Relaxed structures from a DFT study of interstitial F in BN (F-43m)

They can include metastable forms and reference structures, such as a clean host or a free molecule. Learned potentials proposed many of the starting structures, and made any amorphous part.

A periodic cell (B64FN64, charge -1), relaxed in HSE06:
129
Lattice="-7.2194 0 7.2194 0 7.2194 7.2194 -7.2194 7.2194 0" pbc="T T T"
B -1.808 1.808 0
B -3.609 3.61 0.036
B -5.415 5.416 0.037
B -3.613 1.806 1.805
B -5.417 3.608 1.808
B -7.219 5.413 1.806
B -9.026 7.218 1.809
N -2.707 2.708 2.708
N -4.513 4.514 2.708
N -6.316 6.319 2.707
N -8.121 8.123 2.706
B -3.61 0.036 3.611
B -5.416 1.808 3.609
B -3.609 3.61 3.61
B -0.036 3.61 3.611
B -8.989 5.416 3.61
B -5.416 5.417 3.611
B -7.22 7.22 3.615
B -9.023 9.023 3.615
B -5.415 8.989 3.61
N -4.512 2.71 4.512
N -6.316 4.512 4.512
N -2.708 4.513 4.512
N -8.107 6.328 4.512
N -4.512 6.318 4.511
N -9.916 8.137 4.512
N -6.327 8.108 4.51
N -8.136 9.916 4.511
B -5.414 0.036 5.416
B -8.989 3.611 5.416
B -5.415 3.61 5.418
B -10.811 5.432 5.433
B -7.217 5.418 5.419
B -3.609 5.417 5.416
B -0.037 5.415 5.417
B -9.019 7.225 5.417
B -5.418 7.219 5.419
B -10.826 9.027 5.418
B -7.223 9.02 5.417
B -3.61 8.99 5.417
B -9.025 10.827 5.418
B -5.429 10.816 5.43
N -6.318 2.708 6.316
N -8.107 4.512 6.327
N -4.511 4.513 6.316
N -9.909 6.336 6.334
N -6.317 6.318 6.317
N -2.708 6.318 6.316
N -11.731 8.137 6.328
N -8.122 8.123 6.319
N -4.512 8.108 6.327
N -9.926 9.928 6.316
N -6.333 9.911 6.333
N -8.137 11.732 6.329
B -7.219 3.615 7.221
B -9.019 5.417 7.225
B -5.417 5.417 7.219
B -10.827 7.225 7.226
B -7.22 7.222 7.222
B -3.613 7.221 7.221
B -12.631 9.024 7.221
B -9.024 9.025 7.223
B -5.416 9.021 7.225
B -10.826 10.826 7.219
B -7.223 10.828 7.225
B -9.023 12.632 7.221
N -8.122 2.709 8.121
N -9.915 4.513 8.135
N -6.328 4.513 8.107
N -11.731 6.328 8.136
N -8.121 6.32 8.122
N -4.511 6.329 8.106
N -13.537 8.123 8.12
N -9.925 8.123 8.122
N -6.318 8.122 8.122
N -2.707 8.122 8.122
N -11.732 9.916 8.107
N -8.122 9.927 8.122
N -4.512 9.917 8.135
N -9.915 11.733 8.106
N -6.327 11.733 8.136
N -8.121 13.538 8.121
B -9.025 3.614 9.025
B -5.415 3.61 8.989
B -10.826 5.417 9.027
B -7.224 5.417 9.022
B -3.609 5.415 8.989
B -12.631 7.221 9.024
B -9.023 7.221 9.025
B -5.415 7.224 9.022
B -14.436 9.028 9.027
B -10.828 9.021 9.022
B -7.22 9.025 9.024
B -9.021 10.829 9.022
N -11.731 11.732 9.767
N -8.137 4.512 9.915
N -9.927 6.318 9.926
N -6.333 6.334 9.911
N -11.732 8.107 9.915
N -8.121 8.123 9.924
N -4.511 8.137 9.915
N -13.537 9.927 9.926
N -9.91 9.911 9.91
N -6.317 9.928 9.927
N -8.107 11.732 9.915
N -9.927 13.538 9.926
B -9.026 5.418 10.827
B -5.427 5.428 10.815
B -10.825 7.219 10.828
B -7.224 7.224 10.829
B -9.02 9.021 10.829
B -10.816 10.815 10.817
B -7.218 10.827 10.828
N -8.136 6.328 11.731
N -9.915 8.109 11.733
N -6.327 8.136 11.731
N -11.731 9.771 11.731
N -8.108 9.916 11.732
N -13.694 11.733 11.732
F -11.735 11.731 11.725
N -9.773 11.735 11.732
N -11.73 13.691 11.733
B -9.023 7.22 12.631
B -7.219 9.023 12.632
N -8.123 8.123 13.537
N -9.926 9.928 13.536
N -13.535 13.536 13.535
N -11.73 11.733 13.689
B -14.436 14.437 14.436

A periodic cell (B64FN64, charge +1), relaxed in DD-RSH-CAM:
129
Lattice="-7.2194 0 7.2194 0 7.2194 7.2194 -7.2194 7.2194 0" pbc="T T T"
B -3.603 1.804 1.799
N -2.699 2.707 2.692
N -4.511 4.501 2.689
N -6.324 6.305 2.686
N -8.124 8.115 2.688
B -5.411 1.808 3.609
B -1.801 1.8 3.598
B -3.606 3.605 3.598
B -5.417 5.404 3.585
B -1.804 5.406 3.602
B -10.821 7.216 3.609
B -7.223 7.212 3.587
B -3.625 7.188 3.582
B -5.439 9.002 3.582
B -7.218 10.821 3.602
N -4.51 2.707 4.506
N -6.327 4.505 4.505
N -2.708 4.506 4.499
N -8.122 6.3 4.504
N -4.524 6.297 4.492
N -9.92 8.117 4.505
N -6.329 8.105 4.494
N -8.121 9.921 4.499
B -3.606 1.8 5.408
B -5.408 3.611 5.409
B -1.806 3.602 5.404
B -3.61 5.406 5.401
B 0 5.405 5.405
B -7.139 5.489 5.382
B -9.017 7.219 5.407
B -5.418 7.21 5.399
B -1.817 7.198 5.394
B -3.703 8.923 5.369
B -7.222 9.017 5.402
B -5.427 10.81 5.394
F -8.711 3.884 6.204
N -6.324 2.732 6.315
N -4.509 4.513 6.311
N -9.897 6.304 6.314
N -6.284 6.344 6.33
N -2.713 6.308 6.303
N -11.731 8.117 6.307
N -8.117 8.118 6.311
N -4.549 8.077 6.303
N -9.927 9.921 6.307
N -6.319 9.916 6.303
N -8.124 11.724 6.302
N -7.815 4.815 6.556
B -3.608 3.602 7.21
B -5.371 5.426 7.237
B -1.807 5.405 7.205
B -10.832 7.214 7.212
B -3.611 7.208 7.211
B -0.003 7.209 7.205
B -7.202 7.257 7.236
B -12.633 9.016 7.212
B -9.027 9.02 7.21
B -5.42 9.016 7.21
B -1.827 8.989 7.184
B -7.223 10.821 7.205
B -3.637 10.799 7.183
B -5.418 12.624 7.205
B -7.066 3.64 7.336
B -8.988 5.557 7.33
N -8.109 2.728 8.096
N -9.898 4.514 8.093
N -11.731 6.303 8.101
N -4.496 6.322 8.126
N -13.543 8.115 8.101
N -9.93 8.113 8.11
N -6.307 8.133 8.126
N -2.707 8.116 8.109
N -11.733 9.917 8.11
N -8.123 9.919 8.11
N -4.512 9.919 8.109
N -9.929 11.725 8.11
N -6.319 11.722 8.104
N -8.126 13.529 8.104
N -6.238 4.529 8.189
N -8.097 6.387 8.187
B -7.223 1.798 9.008
B -9.012 3.613 9.014
B -10.828 5.404 9.008
B -12.64 7.206 9.003
B -9.025 7.238 9.044
B -5.402 7.227 9.032
B -1.804 7.211 9.012
B -10.842 9.006 9.001
B -7.219 9.027 9.02
B -12.606 10.822 9.046
B -9.033 10.816 9.001
B -5.415 10.824 9.01
B -10.821 12.629 9.02
B -7.222 12.625 9.003
B -7.192 5.434 9.069
N -8.112 4.513 9.92
N -9.929 6.302 9.91
N -6.3 6.327 9.943
N -11.745 8.101 9.901
N -8.122 8.112 9.916
N -4.504 8.123 9.925
N -13.542 9.916 9.909
N -9.944 9.901 9.893
N -6.318 9.927 9.92
N -11.731 11.723 9.919
N -8.128 11.718 9.906
N -9.922 13.528 9.92
B -7.217 7.219 10.836
B -9.044 8.964 10.768
B -10.879 10.801 10.771
B -7.236 10.821 10.802
B -12.626 12.63 10.835
B -9.025 12.612 10.801
N -8.122 6.309 11.721
N -9.953 8.075 11.692
N -6.318 8.128 11.731
N -11.769 9.892 11.692
N -8.163 9.864 11.655
N -13.535 11.723 11.72
N -9.976 11.684 11.659
N -11.718 13.527 11.732
B -9.305 10.541 12.335
B -7.237 9.014 12.629
B -10.831 12.609 12.629
B -12.631 14.434 12.631
N -8.133 8.112 13.515
N -10.075 9.772 13.454
N -11.734 11.715 13.515
N -13.537 13.53 13.521

A periodic cell (B64FN64, net moment 1 μB), relaxed in DD-RSH-CAM:
129
Lattice="-7.2194 0 7.2194 0 7.2194 7.2194 -7.2194 7.2194 0" pbc="T T T"
B -1.785 0.034 1.753
N -2.695 2.717 2.673
N -4.498 4.523 2.669
N -6.308 6.326 2.668
N -8.111 8.126 2.676
B -1.8 1.806 3.58
B -3.596 3.618 3.575
B -5.401 5.426 3.572
B -7.209 7.222 3.58
N -4.495 2.719 4.472
N -6.299 4.527 4.472
N -2.696 4.518 4.476
N -8.113 6.325 4.476
N -4.495 6.331 4.47
N -9.922 8.125 4.477
N -6.301 8.116 4.491
N -8.117 9.923 4.488
B -7.177 1.832 5.36
B -3.599 1.812 5.38
B -9.002 3.639 5.364
B -5.392 3.631 5.38
B -1.8 3.614 5.388
B -7.208 5.426 5.377
B -3.578 5.453 5.362
B -9.017 7.225 5.381
B -5.385 7.214 5.39
B -7.209 9.019 5.392
N -2.57 6.378 6.117
N -6.291 2.725 6.273
N -8.106 4.526 6.275
N -4.494 4.546 6.301
N -9.918 6.323 6.282
N -6.307 6.317 6.293
N -11.72 8.13 6.281
N -8.115 8.124 6.287
N -4.46 8.15 6.261
N -9.922 9.933 6.285
N -6.303 9.918 6.294
N -8.112 11.735 6.286
B -3.287 7.478 6.936
B -5.402 1.814 7.184
B -8.931 1.905 7.161
B -7.217 3.604 7.184
B -3.606 3.621 7.195
B -5.499 5.348 7.219
B -9.012 5.422 7.183
B -1.788 5.441 7.162
B -10.819 7.227 7.185
B -7.211 7.22 7.191
B -9.017 9.032 7.188
B -5.386 9.023 7.199
B -7.209 10.832 7.191
F -3.532 6.603 7.839
N -2.562 8.303 8.031
N -8.08 2.742 8.084
N -6.378 4.442 8.103
N -9.913 4.521 8.085
N -11.72 6.326 8.086
N -8.115 6.317 8.093
N -13.524 8.131 8.085
N -9.917 8.128 8.087
N -6.307 8.114 8.093
N -11.729 9.927 8.094
N -8.114 9.935 8.087
N -4.495 9.942 8.079
N -9.945 11.73 8.097
N -6.308 11.743 8.085
N -8.117 13.559 8.072
N -4.957 5.976 8.428
B -7.208 1.807 8.994
B -9.012 3.617 8.993
B -10.817 5.423 8.989
B -7.247 5.397 9.017
B -12.624 7.227 8.989
B -9.012 7.228 8.991
B -10.819 9.03 8.992
B -7.208 9.034 8.986
B -3.575 9.052 8.958
B -12.651 10.787 9.019
B -9.024 10.842 8.986
B -5.401 10.842 8.986
B -7.216 12.648 8.984
B -5.499 7.188 9.063
B -10.92 12.528 9.101
N -8.128 4.504 9.907
N -9.913 6.325 9.89
N -11.72 8.127 9.892
N -8.107 8.135 9.885
N -4.493 8.107 9.862
N -13.539 9.905 9.914
N -9.916 9.934 9.89
N -6.299 9.938 9.881
N -8.115 11.747 9.882
N -9.942 13.532 9.902
N -6.378 6.309 9.969
N -11.751 11.643 9.987
B -7.221 3.599 10.814
B -9.013 5.42 10.796
B -10.809 7.234 10.787
B -7.218 7.227 10.809
B -3.604 7.216 10.79
B -12.624 9.014 10.809
B -9.001 9.048 10.775
B -5.391 9.032 10.779
B -10.822 10.802 10.83
B -7.203 10.846 10.784
B -12.652 12.613 10.845
B -9.023 12.647 10.791
N -8.083 6.327 11.671
N -6.291 8.136 11.684
N -9.892 8.153 11.664
N -11.719 9.918 11.713
N -8.097 9.95 11.68
N -13.54 11.717 11.726
N -9.916 11.741 11.695
N -11.729 13.536 11.703
B -8.933 7.249 12.514
B -7.209 5.419 12.607
B -5.402 7.229 12.598
B -10.797 9.061 12.572
B -12.625 10.822 12.619
B -10.82 12.64 12.602
N -8.065 8.163 13.468
N -9.892 9.97 13.476
N -11.722 11.739 13.503
N -13.524 13.546 13.5
B -7.201 7.241 14.392
B -10.81 10.846 14.397
B -12.624 12.644 14.406

A periodic cell (B64FN64, charge -1), relaxed in DD-RSH-CAM:
129
Lattice="-7.2194 0 7.2194 0 7.2194 7.2194 -7.2194 7.2194 0" pbc="T T T"
B -1.808 1.808 0
B -3.61 3.611 0.035
B -5.413 5.414 0.036
B -5.417 3.608 1.808
B -7.219 5.412 1.806
B -9.026 7.217 1.809
N -2.707 2.708 2.708
N -4.513 4.514 2.708
N -6.316 6.319 2.707
N -8.121 8.123 2.706
B -3.611 0.036 3.613
B -5.416 1.808 3.609
B -3.609 3.61 3.609
B -0.036 3.612 3.613
B -8.989 5.415 3.612
B -5.416 5.417 3.611
B -7.22 7.22 3.615
B -9.023 9.023 3.615
B -5.413 8.99 3.611
N -4.512 2.71 4.512
N -6.316 4.512 4.512
N -2.708 4.513 4.512
N -8.108 6.327 4.511
N -4.512 6.318 4.511
N -9.916 8.137 4.511
N -6.327 8.109 4.51
N -8.136 9.916 4.511
B -5.412 0.035 5.415
B -8.99 3.613 5.415
B -5.415 3.61 5.418
B -10.812 5.431 5.432
B -7.217 5.418 5.419
B -3.609 5.417 5.416
B -0.036 5.413 5.416
B -9.019 7.225 5.417
B -5.418 7.219 5.419
B -10.826 9.027 5.418
B -7.223 9.02 5.418
B -3.611 8.991 5.415
B -9.025 10.827 5.418
B -5.428 10.818 5.428
N -6.318 2.707 6.316
N -8.107 4.512 6.327
N -4.511 4.513 6.316
N -9.91 6.334 6.332
N -6.317 6.318 6.317
N -2.707 6.318 6.316
N -11.731 8.137 6.327
N -8.122 8.123 6.319
N -4.511 8.108 6.327
N -9.926 9.928 6.316
N -6.332 9.912 6.331
N -8.137 11.732 6.328
B -7.219 3.615 7.221
B -9.019 5.417 7.225
B -5.417 5.417 7.219
B -10.827 7.224 7.226
B -7.22 7.222 7.222
B -3.614 7.221 7.221
B -12.63 9.024 7.221
B -9.024 9.024 7.223
B -5.417 9.021 7.224
B -10.826 10.826 7.22
B -7.222 10.828 7.225
B -9.023 12.632 7.221
N -8.122 2.709 8.121
N -9.916 4.512 8.134
N -6.328 4.512 8.108
N -11.732 6.328 8.136
N -8.121 6.319 8.122
N -4.511 6.328 8.106
N -13.537 8.123 8.12
N -9.925 8.123 8.122
N -6.318 8.122 8.122
N -2.708 8.122 8.122
N -11.733 9.916 8.107
N -8.122 9.927 8.122
N -4.512 9.917 8.134
N -9.916 11.733 8.106
N -6.327 11.733 8.136
N -8.121 13.538 8.121
B -9.025 3.614 9.025
B -5.413 3.611 8.99
B -10.826 5.417 9.027
B -7.223 5.417 9.023
B -3.61 5.414 8.989
B -12.63 7.221 9.024
B -9.023 7.221 9.025
B -5.415 7.223 9.022
B -14.436 9.028 9.028
B -10.828 9.021 9.023
B -7.22 9.025 9.024
B -3.613 9.026 9.025
B -9.021 10.829 9.022
N -11.731 11.732 9.769
N -8.136 4.512 9.915
N -9.927 6.318 9.926
N -6.331 6.332 9.912
N -11.732 8.107 9.916
N -8.121 8.123 9.924
N -4.511 8.137 9.915
N -13.537 9.928 9.926
N -9.912 9.913 9.912
N -6.317 9.928 9.927
N -8.107 11.733 9.915
N -9.927 13.537 9.926
B -9.026 5.418 10.827
B -5.425 5.426 10.817
B -10.825 7.219 10.828
B -7.224 7.224 10.829
B -9.02 9.021 10.829
B -10.818 10.817 10.819
B -7.218 10.827 10.828
N -8.135 6.327 11.732
N -9.915 8.109 11.734
N -6.327 8.136 11.731
N -11.732 9.774 11.731
N -8.108 9.916 11.733
N -13.691 11.733 11.732
F -11.735 11.731 11.725
N -9.777 11.735 11.732
N -11.73 13.688 11.733
B -9.023 7.22 12.631
B -7.219 9.023 12.631
N -8.123 8.123 13.536
N -9.926 9.928 13.535
N -13.535 13.535 13.534
N -11.73 11.733 13.686
B -14.436 14.436 14.436

A periodic cell (B64FN64, net moment 1 μB), relaxed in HSE06:
129
Lattice="-7.2194 0 7.2194 0 7.2194 7.2194 -7.2194 7.2194 0" pbc="T T T"
B -0.027 0.054 0.043
B -1.827 0.037 1.829
B -3.622 1.846 1.82
B -5.423 3.647 1.816
B -7.229 5.452 1.818
N -2.717 2.746 2.721
N -4.52 4.548 2.717
N -6.325 6.352 2.718
N -8.133 8.162 2.725
B -3.648 0.053 3.642
B -5.431 1.849 3.628
B -1.814 1.841 3.626
B -7.228 3.643 3.62
B -3.619 3.645 3.623
B -9.036 5.44 3.615
B -5.423 5.45 3.621
B -7.227 7.254 3.621
N -4.52 2.742 4.525
N -6.325 4.545 4.52
N -2.715 4.547 4.525
N -8.129 6.348 4.516
N -4.518 6.351 4.521
N -9.933 8.156 4.522
N -6.321 8.156 4.516
N -8.13 9.96 4.522
B -3.615 1.837 5.427
B -7.244 1.86 5.437
B -9.037 3.649 5.418
B -5.424 3.644 5.427
B -1.81 3.642 5.427
B -7.226 5.447 5.423
B -10.854 5.472 5.432
B -3.617 5.45 5.427
B -9.027 7.247 5.421
B -5.42 7.254 5.423
B -1.833 7.271 5.438
B -7.221 9.054 5.421
B -5.448 10.881 5.435
B -5.447 0.123 5.507
B -0.099 5.475 5.51
N -6.331 2.747 6.331
N -8.13 4.547 6.324
N -4.512 4.539 6.323
N -9.929 6.346 6.325
N -6.318 6.346 6.324
N -2.72 6.358 6.33
N -8.117 8.144 6.321
N -4.519 8.157 6.325
N -9.918 9.945 6.309
N -6.32 9.956 6.327
N -11.742 8.181 6.356
N -8.156 11.769 6.357
B -9.042 1.85 7.238
B -5.424 1.825 7.221
B -7.23 3.648 7.232
B -3.59 3.618 7.192
B -10.843 3.651 7.225
B -9.027 5.444 7.231
B -5.416 5.442 7.229
B -12.655 5.462 7.238
B -1.799 5.451 7.222
B -10.832 7.248 7.229
B -7.215 7.24 7.231
B -3.621 7.257 7.232
B -9.014 9.04 7.218
B -5.418 9.053 7.231
B -7.221 10.86 7.23
N -8.134 2.752 8.14
N -6.311 4.539 8.131
N -9.938 4.551 8.13
N -8.113 6.337 8.138
N -4.512 6.338 8.13
N -11.74 6.354 8.132
N -9.911 8.127 8.117
N -6.311 8.139 8.136
N -13.552 8.168 8.147
N -2.725 8.162 8.14
N -11.722 9.884 8.058
N -8.1 9.938 8.117
N -4.523 9.965 8.13
N -9.857 11.751 8.059
N -6.327 11.768 8.133
N -8.141 13.58 8.147
B -5.383 3.572 8.941
B -3.544 5.415 8.942
B -7.227 1.855 9.049
B -9.037 3.65 9.038
B -10.838 5.451 9.035
B -9.017 7.236 9.034
B -12.644 7.256 9.037
B -10.808 9.01 9.006
B -7.21 9.043 9.033
B -8.983 10.835 9.006
B -7.216 5.436 9.055
B -5.409 7.243 9.054
N -11.392 11.425 9.481
N -8.135 4.554 9.943
N -9.933 6.351 9.937
N -8.113 8.14 9.939
N -11.732 8.15 9.927
N -4.527 8.163 9.942
N -9.839 9.867 9.904
N -13.523 9.989 9.945
N -6.324 9.961 9.935
N -8.124 11.759 9.927
N -9.96 13.552 9.944
N -6.346 6.373 9.979
B -10.723 10.751 10.738
B -9.04 5.457 10.849
B -10.835 7.254 10.84
B -8.998 9.025 10.835
B -12.631 9.063 10.835
B -7.245 3.676 10.863
B -7.256 7.283 10.861
F -12.013 12.013 10.908
B -5.677 5.703 11.156
N -9.934 8.158 11.742
N -11.727 9.949 11.715
N -8.131 9.962 11.741
N -9.925 11.754 11.714
N -8.162 6.376 11.766
N -6.348 8.19 11.764
N -13.718 11.822 11.876
N -11.792 13.738 11.87
B -10.841 9.063 12.636
N -9.943 9.97 13.544
N -11.753 11.78 13.54
N -8.145 8.173 13.561
N -13.577 13.605 13.592

A periodic cell (B64FN64, net moment 1 μB), relaxed in DD-RSH-CAM:
129
Lattice="-7.2194 0 7.2194 0 7.2194 7.2194 -7.2194 7.2194 0" pbc="T T T"
B -0.027 0.054 0.043
B -1.827 0.037 1.829
B -3.622 1.846 1.82
B -5.423 3.647 1.816
B -7.229 5.452 1.818
N -2.717 2.746 2.72
N -4.52 4.548 2.717
N -6.325 6.352 2.718
N -8.133 8.162 2.725
B -3.649 0.054 3.642
B -5.431 1.85 3.628
B -1.815 1.841 3.626
B -7.228 3.643 3.62
B -3.619 3.645 3.623
B -9.037 5.439 3.615
B -5.423 5.45 3.621
B -7.227 7.254 3.621
N -4.521 2.742 4.525
N -6.325 4.545 4.52
N -2.715 4.547 4.524
N -8.13 6.348 4.516
N -4.518 6.351 4.521
N -9.933 8.156 4.522
N -6.322 8.157 4.517
N -8.129 9.96 4.522
B -3.615 1.837 5.426
B -7.244 1.86 5.437
B -9.037 3.649 5.417
B -5.425 3.644 5.426
B -1.811 3.642 5.426
B -7.227 5.448 5.423
B -10.855 5.473 5.433
B -3.617 5.45 5.427
B -9.028 7.247 5.421
B -5.42 7.254 5.423
B -1.832 7.271 5.438
B -7.221 9.055 5.421
B -5.448 10.882 5.436
B -5.446 0.123 5.506
B -0.098 5.473 5.51
N -6.331 2.747 6.33
N -8.13 4.548 6.324
N -4.512 4.538 6.323
N -9.93 6.346 6.326
N -6.318 6.346 6.324
N -2.72 6.358 6.33
N -8.117 8.144 6.322
N -4.519 8.157 6.325
N -9.918 9.945 6.308
N -6.32 9.956 6.327
N -11.742 8.18 6.355
N -8.156 11.769 6.357
B -9.042 1.849 7.238
B -5.423 1.825 7.221
B -7.23 3.648 7.232
B -3.59 3.618 7.191
B -10.843 3.651 7.225
B -9.027 5.444 7.231
B -5.416 5.441 7.229
B -12.655 5.463 7.239
B -1.799 5.45 7.221
B -10.832 7.248 7.23
B -7.216 7.24 7.231
B -3.621 7.257 7.231
B -9.014 9.04 7.218
B -5.418 9.053 7.231
B -7.221 10.86 7.231
N -8.134 2.751 8.139
N -6.311 4.538 8.131
N -9.938 4.551 8.13
N -8.113 6.337 8.139
N -4.511 6.338 8.13
N -11.74 6.355 8.132
N -9.912 8.128 8.118
N -6.311 8.138 8.137
N -13.552 8.168 8.147
N -2.725 8.162 8.139
N -11.723 9.884 8.058
N -8.1 9.939 8.117
N -4.523 9.965 8.13
N -9.858 11.752 8.059
N -6.327 11.768 8.132
N -8.142 13.58 8.147
B -5.383 3.571 8.941
B -3.543 5.414 8.942
B -7.228 1.855 9.048
B -9.036 3.65 9.038
B -10.838 5.451 9.036
B -9.017 7.236 9.034
B -12.644 7.256 9.037
B -10.808 9.009 9.007
B -7.209 9.042 9.033
B -8.982 10.835 9.005
B -7.215 5.435 9.056
B -5.408 7.242 9.055
N -11.391 11.423 9.482
N -8.136 4.554 9.943
N -9.933 6.351 9.937
N -8.113 8.14 9.939
N -11.732 8.15 9.927
N -4.527 8.164 9.942
N -9.84 9.868 9.905
N -13.522 9.989 9.945
N -6.325 9.961 9.934
N -8.124 11.759 9.927
N -9.96 13.552 9.944
N -6.345 6.372 9.981
B -10.724 10.752 10.738
B -9.04 5.458 10.85
B -10.836 7.255 10.84
B -8.999 9.025 10.834
B -12.631 9.063 10.835
B -7.245 3.677 10.864
B -7.256 7.283 10.862
F -12.014 12.017 10.908
B -5.671 5.698 11.155
N -9.934 8.158 11.742
N -11.728 9.95 11.715
N -8.132 9.962 11.741
N -9.926 11.754 11.713
N -8.162 6.376 11.766
N -6.348 8.19 11.765
N -13.717 11.823 11.876
N -11.793 13.738 11.87
B -10.842 9.064 12.636
N -9.943 9.97 13.544
N -11.754 11.78 13.541
N -8.144 8.173 13.561
N -13.576 13.605 13.592

A periodic cell (B64FN64, net moment 1 μB), relaxed in r2SCAN:
129
Lattice="-7.2194 0 7.2194 0 7.2194 7.2194 -7.2194 7.2194 0" pbc="T T T"
N -2.711 2.703 2.672
N -4.523 4.495 2.667
N -6.333 6.298 2.667
N -8.13 8.113 2.671
B -1.81 1.798 3.577
B -3.617 3.6 3.575
B -5.437 5.391 3.574
B -7.231 7.207 3.572
B -3.638 7.175 3.554
B -5.444 9.001 3.558
N -4.519 2.703 4.481
N -6.352 4.493 4.496
N -2.715 4.501 4.476
N -8.123 6.307 4.488
N -4.531 6.29 4.467
N -9.928 8.115 4.483
N -6.331 8.106 4.469
N -8.128 9.918 4.478
B -3.617 1.798 5.383
B -5.426 3.606 5.391
B -1.813 3.599 5.38
B -3.619 5.402 5.378
B -7.155 5.497 5.414
B -9.024 7.21 5.386
B -5.409 7.217 5.377
B -3.711 8.928 5.354
B -7.226 9.012 5.378
F -8.405 3.53 6.04
N -6.316 2.725 6.292
N -4.513 4.51 6.289
N -9.919 6.307 6.288
N -2.717 6.305 6.28
N -6.245 6.379 6.299
N -11.74 8.114 6.282
N -8.121 8.114 6.289
N -4.547 8.079 6.28
N -9.933 9.917 6.283
N -6.325 9.912 6.281
N -8.13 11.72 6.281
N -7.782 4.961 6.622
B -5.428 1.804 7.181
B -3.616 3.6 7.187
B -5.372 5.433 7.215
B -1.813 5.404 7.184
B -10.839 7.207 7.181
B -7.201 7.248 7.213
B -3.612 7.208 7.19
B -9.033 9.012 7.186
B -5.421 9.013 7.188
B -1.838 9.004 7.169
B -7.228 10.816 7.184
B -7.114 3.703 7.297
B -8.992 5.498 7.255
N -8.117 2.723 8.098
N -9.911 4.492 8.055
N -11.742 6.298 8.076
N -4.49 6.321 8.11
N -13.552 8.114 8.077
N -9.94 8.107 8.08
N -6.308 8.129 8.104
N -2.711 8.111 8.092
N -11.74 9.916 8.085
N -8.129 9.913 8.086
N -4.52 9.915 8.088
N -9.932 11.721 8.087
N -6.328 11.717 8.083
N -8.132 13.527 8.083
N -6.228 4.534 8.183
N -8.112 6.38 8.165
B -7.233 1.803 8.986
B -9.021 3.604 8.985
B -10.836 5.39 8.973
B -7.198 5.434 9.041
B -12.652 7.202 8.979
B -9.033 7.218 9.004
B -5.403 7.221 9.01
B -1.808 7.209 8.996
B -10.854 9.001 8.969
B -7.224 9.014 8.993
B -3.61 9.02 8.996
B -12.607 10.822 9.026
B -9.04 10.809 8.982
B -5.423 10.815 8.989
B -10.818 12.625 9.006
B -7.231 12.621 8.985
N -8.122 4.51 9.897
N -9.942 6.29 9.878
N -6.301 6.322 9.922
N -11.756 8.096 9.874
N -8.131 8.083 9.867
N -4.507 8.118 9.904
N -13.546 9.916 9.89
N -9.958 9.892 9.858
N -6.323 9.916 9.891
N -11.722 11.72 9.909
N -8.136 11.714 9.884
N -9.92 13.521 9.907
B -9.055 8.932 10.707
B -7.226 3.6 10.796
B -9.034 5.402 10.793
B -5.407 5.407 10.815
B -7.223 7.21 10.803
B -3.604 7.209 10.808
B -5.418 9.02 10.803
B -10.867 10.797 10.766
B -7.258 10.798 10.777
B -9.018 12.605 10.805
N -8.181 9.788 11.528
N -8.132 6.305 11.695
N -9.969 8.063 11.661
N -6.32 8.113 11.701
N -11.774 9.892 11.67
N -13.544 11.722 11.698
N -9.954 11.682 11.676
N -11.722 13.523 11.71
B -9.291 10.503 12.342
B -7.229 5.405 12.6
B -9.047 7.202 12.586
B -5.417 7.209 12.606
B -7.244 9.007 12.577
B -12.651 10.81 12.592
B -10.827 12.606 12.614
N -10.111 9.778 13.446
N -8.145 8.118 13.486
N -11.746 11.714 13.493
N -13.548 13.528 13.499
B -7.234 7.216 14.399
B -10.855 10.795 14.373
B -12.647 12.62 14.4
